Fe2Co3PtNi2 (Cmmm)

This crystal was modelled from Fe2Co3PdNi2 (Cmmm; itself made from Ni3Fe by substitution) by replacing Pd by Pt.

Structure relaxed by PBEsol in the program VASP. Also run on that structure: the hybrid HSE06 (our DFT code).

Computing times, on virtual CPUs of a shared AMD EPYC server
Method | k-points | One run
PBEsol (VASP) | 7×7×10 | not given
MS0 (VASP) | 7×7×10 | not given
r2SCAN (our DFT code) | 7×7×10 | 99 s on 1 CPU
HSE06 (our DFT code) | 6×6×8 | 85 s on 8 CPUs
HISS (our DFT code) | 6×6×8 | 96 s on 8 CPUs
PBEsol+DMFT (w2dynamics) | 12×8×8 | not given
One run is the wall time to compute the 8-atom cell from scratch, at fixed geometry with those k-points, plus any analysis of its bands, orbitals and charges, which differs between methods. DMFT's k-points and times are for primitive cells, which can have fewer atoms, and one run covers its bands and all the iterations of its loop.

The anisotropy is the energy with the spins across an axis, as a mean over such directions, less that with them along it. Here that axis is the orthorhombic axis of 7.17 Å. It is the spin-orbit part alone, with no dipolar or shape energy, for a perfectly ordered crystal at 0 K, from the magnetic force theorem on a finer k-mesh than the one listed (in the first method, 13×13×18). In tests on 17 metals, PBEsol gave the measured sign for 16, but came within a factor of two for only 10. HSE06 tends to make a metal's bands too wide and its moments too large, so a GGA is often nearer to measurement. Bulk Fe2Co3PtNi2 was computed with parallel spins. At its relaxed geometry under PBEsol, one antiparallel start ends about 70 meV per magnetic atom higher, and no other order was tried.

data_Fe2Co3PtNi2
_symmetry_space_group_name_H-M 'Cmmm'
_symmetry_Int_Tables_number 65
_cell_length_a 7.144
_cell_length_b 7.168
_cell_length_c 3.518
_cell_angle_alpha 90
_cell_angle_beta 90
_cell_angle_gamma 90
loop_
_atom_site_label
_atom_site_fract_x
_atom_site_fract_y
_atom_site_fract_z
Fe1 0.25 0.25 0
Co1 0 0.26 0.5
Co2 0 0.5 0
Ni1 0.256 0 0.5
Pt1 0 0 0

Property | Method and value
Formation energy (eV/atom) | PBEsol gives −0.064
Spin moment per atom (μB) | PBEsol gives 1.47, HSE06 gives 1.72
Volume per atom (Å³) | PBEsol gives 11.26
Magnetocrystalline anisotropy (positive for an easy axis), in meV/atom | PBEsol gives 0.079

It has no band gap in PBEsol. It has none in HSE06 or HISS either. With levels on about a quarter more k-points along each axis than its usual fine mesh, PBEsol gives a magnetocrystalline anisotropy (positive for an easy axis) of 0.065 meV/atom. Dynamical mean-field theory (PBEsol+DMFT in w2dynamics; U = 7.3 eV and J = 0.88 eV on Co d; U = 6.6 eV and J = 0.82 eV on Fe d; U = 8.5 eV and J = 0.93 eV on Ni d) describes the paramagnet at 600 K. Such results depend on U and J. The paramagnet is a bad metal, in which d electrons of Fe scatter too strongly to form quasiparticles, so it has no mass enhancement. It has unscreened d moments of up to 2.3 μB.

At 0 K, PBEsol in our DFT code finds no imaginary vibration at the zone centre.